Relaxed structures: GaAs

In GaAs, every As atom was replaced by P or Sb. Each began in the structure of GaAs, and the atoms and the lattice relaxed within its symmetry.

GaP (Pa-3), held on the lattice of GaAs, relaxed in PBEsol (VASP):
{"group": "Pa-3", "cell": {"a": 6.929}, "sites": [["Ga", "8c", 0.1607, 0.6607, 0.8393], ["P", "8c", 0.1428, 0.1428, 0.1428]]}
